Relaxed structures: MgCdInGa3O8

One point defect at a time was put into MgCdInGa3O8: O vacancy (next to 1 Cd and 3 Ga); Ga vacancy; In-on-Ga antisite. The perfect cell has 28 atoms. Its lattice was held, and the atoms relaxed.

A neutral O vacancy (next to 1 Cd and 3 Ga) in MgCdInGa3O8 (R3m), 28-atom cell, relaxed in PBEsol (VASP):
27
Lattice="0 5.2453 3.0284 0 -5.2453 3.0284 10.2076 -1.7484 -3.0284" pbc="T T T"
O 8.64 -0.979 -1.696
Ga 7.625 -2.648 -1.47
Ga 7.625 -5.195 0
O 8.753 -3.497 0
O 6.509 -1.873 0
Ga 2.572 -1.739 0
O 3.652 0 0
Mg 5.733 0 0
Cd 9.585 0 0
O 8.64 1.959 0
O 6.509 -4.309 1.407
O 3.638 -2.687 1.403
O 1.401 -0.807 1.397
Ga 2.572 -4.376 1.523
Ga 7.625 -2.648 1.47
Ga 2.572 0.869 1.506
O 6.509 0.936 1.622
O 3.638 2.559 1.625
O 8.64 -0.979 1.696
O 1.401 -3.632 3.028
Mg 0.775 -1.748 3.028
Cd 4.967 -1.748 3.028
In 10.193 -1.748 3.028
O 3.638 0.128 3.028
O 1.52 1.748 3.028
In 5.044 1.748 3.028
O 1.401 -0.807 4.66

A neutral Ga vacancy in MgCdInGa3O8 (R3m), 28-atom cell, spin-polarized, relaxed in PBEsol (VASP):
27
Lattice="0 5.2453 3.0284 0 -5.2453 3.0284 10.2076 -1.7484 -3.0284" pbc="T T T"
In 10.198 -1.771 -2.99
O 8.713 -0.907 -1.739
O 8.713 1.959 -0.084
Ga 7.691 -5.178 -0.045
In 5.139 -3.486 -0.019
Ga 2.552 -1.743 0.015
O 3.657 -0.005 0.008
Mg 5.75 0.025 -0.043
Cd 9.575 0.026 -0.045
O 6.442 -1.808 0.185
O 8.919 -3.646 0.257
O 3.614 -2.732 1.348
O 6.526 -4.304 1.398
Ga 7.691 -2.617 1.434
O 1.418 -0.83 1.438
Ga 2.544 -4.382 1.533
Ga 2.552 0.858 1.517
O 8.805 -0.955 1.654
O 6.442 0.744 1.658
O 3.638 2.527 1.68
O 6.557 -1.579 2.735
O 1.443 -3.643 3.049
Cd 4.473 -1.747 3.026
O 3.614 0.199 3.04
O 1.51 1.75 3.026
Mg 0.74 -1.777 3.077
O 1.443 -0.819 4.679

A neutral In-on-Ga antisite in MgCdInGa3O8 (R3m), 28-atom cell, relaxed in PBEsol (VASP):
28
Lattice="0 5.2453 3.0284 0 -5.2453 3.0284 10.2076 -1.7484 -3.0284" pbc="T T T"
O 8.816 -0.867 -1.74
In 7.655 -2.632 -1.498
O 8.816 1.94 -0.119
Ga 7.649 -5.237 -0.003
Ga 2.55 -1.739 0.002
O 3.651 -0.002 0.004
Mg 5.724 -0.014 0.024
Cd 9.648 0.003 -0.005
In 5.081 -3.527 0.053
O 8.813 -3.538 0.071
O 6.44 -1.859 0.106
O 6.525 -4.332 1.446
O 3.606 -2.718 1.365
O 1.412 -0.808 1.4
Ga 2.55 -4.376 1.522
Ga 7.649 -2.624 1.506
Ga 2.55 0.868 1.506
O 8.722 -0.949 1.643
O 6.44 0.838 1.663
O 3.641 2.519 1.694
O 6.603 -1.703 2.949
O 1.448 -3.604 3.019
Mg 0.698 -1.75 3.031
Cd 4.484 -1.753 3.037
O 3.606 0.177 3.036
O 1.549 1.752 3.023
O 1.448 -0.813 4.631
In 0.027 0.031 6.003
